Tetragonal SrPt2SnSi from first principles

This crystal was modelled from SrPt2GeSi (P4/nmm) by replacing Ge by Sn.

VASP relaxed the cell in r2SCAN, with PBE PAW potentials (Si, Sr_sv, Sn_d, Pt), a 500 eV cutoff, Gaussian smearing of 0.1 eV. That geometry also served for vdW-DF-cx (VASP). A copy was also relaxed with the machine-learned potential PET-MAD-S 1.6.

Computing times, on virtual CPUs of a shared AMD EPYC server
Method | k-points | One run
r2SCAN (VASP) | 8×8×3 | not given
r2SCAN (GPAW) | 8×8×3 | 3.1 min on 8 CPUs
vdW-DF-cx (VASP) | 8×8×3 | not given
MN15-L (VASP) | 8×8×3 | not given
LAK (VASP) | 8×8×3 | not given
PET-MAD-S 1.6 | n/a | under 1 s on 1 CPU
One run is the wall time to compute the 10-atom cell from scratch, at fixed geometry with those k-points, plus any analysis of its bands, orbitals and charges, which differs between methods.

A machine-learned potential finds that this structure, once disturbed, distorts and gains at least 10 meV per atom. The density of states is a broadened average over interpolated bands, and can be 20% or more from the value at the Fermi level itself.

The crystal is tetragonal (P4/nmm). Its primitive cell in fractional coordinates:
a, b, c = 4.43, 4.43, 10.422 Å; α, β, γ = 90°, 90°, 90°
Si 0.5 0 0.8888
Si 0 0.5 0.1112
Sn 0 0 0.5
Sn 0.5 0.5 0.5
Sr 0.5 0 0.2367
Sr 0 0.5 0.7633
Pt 0 0 0
Pt 0.5 0.5 0
Pt 0.5 0 0.6599
Pt 0 0.5 0.3401

At 0 K, PET-MAD-S 1.6 finds it unstable, with imaginary vibration in a supercell of 40 atoms (down to 42i cm⁻¹).

Formation energy (eV/atom): r2SCAN gives −0.935, PET-MAD-S 1.6 gives −0.930
Volume per atom (Å³): r2SCAN gives 20.45, PET-MAD-S 1.6 gives 20.47
Bulk modulus (GPa): PET-MAD-S 1.6 gives 106
Density of states within 0.4 eV of E_F (states/eV per atom): r2SCAN gives 0.41, vdW-DF-cx gives 0.45

It has no band gap in r2SCAN.